Hf2TiZrN4 (I-4m2)

Hf2TiZrN4 was derived from Hf2TiNbN4 (I-4m2; itself made from NbN by substitution) by replacing Nb by Zr.

How was it computed?
The DFT code relaxed the cell in PBEsol, with the DFT code's soft PAW datasets, plane waves to 420 eV, Gaussian smearing of 0.1 eV. A copy was also relaxed with the machine-learned potential PET-MAD-S 1.6.

Computing times, on virtual CPUs of a shared Intel Xeon (Granite Rapids) server
Method | k-points | One run
PBEsol | 11×11×11 | 2.5 min on 1 CPU
r2SCAN | 11×11×11 | 2.6 min on 1 CPU
PET-MAD-S 1.6 | n/a | under 1 s on 1 CPU
One run is the wall time to compute the 8-atom cell from scratch, at fixed geometry with those k-points, plus any analysis of its bands, orbitals and charges, which differs between methods.

The resistivity is only the part that phonons cause in a perfect, ordered crystal, by the Boltzmann equation with harmonic phonons and no thermal expansion. In tests, half of 39 compounds measured 1.2 to 2 times PBEsol's, in part from their defects. A third measured more, carbides often several times as much, and a few somewhat less. Spin-orbit coupling is left out, and can matter with Hf: in tests with Ta, W, Re, Ir and Pt, leaving it out put the resistivity 4 to 36% low. The mean over directions is the inverse of the mean conductivity, and is near a polycrystal's value.

Where are the atoms?
The crystal is tetragonal (I-4m2). Its primitive cell in POSCAR format:
Hf2TiZrN4
1.0
-2.2301 2.2301 4.4509
2.2301 -2.2301 4.4509
2.2301 2.2301 -4.4509
N Ti Zr Hf
4 1 1 2
Direct
0.7515 0.7515 0
0.2485 0.2485 0
0.5027 0.0027 0.5
0.9973 0.4973 0.5
0 0 0
0.25 0.75 0.5
0.5 0.5 0
0.75 0.25 0.5

What does the calculation predict?
Property | Method and value
Formation energy (eV/atom) | PBEsol gives −1.873, PET-MAD-S 1.6 gives −1.931
Volume per atom (Å³) | PBEsol gives 11.07, PET-MAD-S 1.6 gives 11.33
Resistivity from phonons at 300 K (mean over directions), in μΩ cm | PBEsol gives 18.4
Bulk modulus (GPa) | PBEsol gives 278, PET-MAD-S 1.6 gives 226

It has no band gap in PBEsol, and the states at the Fermi level are mainly Ti d and Hf d. r2SCAN in a DFT program disagrees on the resistivity from phonons at 300 K (mean over directions), giving 25.5 μΩ cm.

What is known of its stability?
At 0 K, PBEsol finds no imaginary vibration in a supercell of 216 atoms.